Relaxed structures: TiSi2O6

Biaxial strain was applied to TiSi2O6 in the (001) plane. Positive strain is tensile. Indices refer to the conventional cell of the ordered crystal (C222). On the hexagonal axes of the simpler crystal in which Ti and Si aren't told apart, (001) is of the type {0001}. The atoms and the rest of the lattice relaxed, so that the only stress is the imposed one.

TiSi2O6 (C222), +1% biaxial strain in the (001) plane, relaxed in PBE (VASP):
{"group": "C222", "cell": {"a": 5.231, "b": 9.586, "c": 5.783}, "sites": [["O", "4g", 0, 0.2182, 0], ["O", "8l", 0.1963, 0.3871, 0.3205], ["Si", "4k", 0.25, 0.25, 0.1592], ["Ti", "2c", 0, 0.5, 0.5]]}

TiSi2O6 (C222), +2% biaxial strain in the (001) plane, relaxed in PBE (VASP):
{"group": "C222", "cell": {"a": 5.282, "b": 9.681, "c": 5.708}, "sites": [["O", "4g", 0, 0.2188, 0], ["O", "8l", 0.1953, 0.3866, 0.321], ["Si", "4k", 0.25, 0.25, 0.1592], ["Ti", "2c", 0, 0.5, 0.5]]}

TiSi2O6 (C222), +2% biaxial strain in the (001) plane, other dimensions held, relaxed in PBE (VASP):
{"group": "C222", "cell": {"a": 5.282, "b": 9.681, "c": 5.856}, "sites": [["O", "4g", 0, 0.2191, 0], ["O", "8l", 0.191, 0.3857, 0.3196], ["Si", "4k", 0.25, 0.25, 0.1583], ["Ti", "2c", 0, 0.5, 0.5]]}
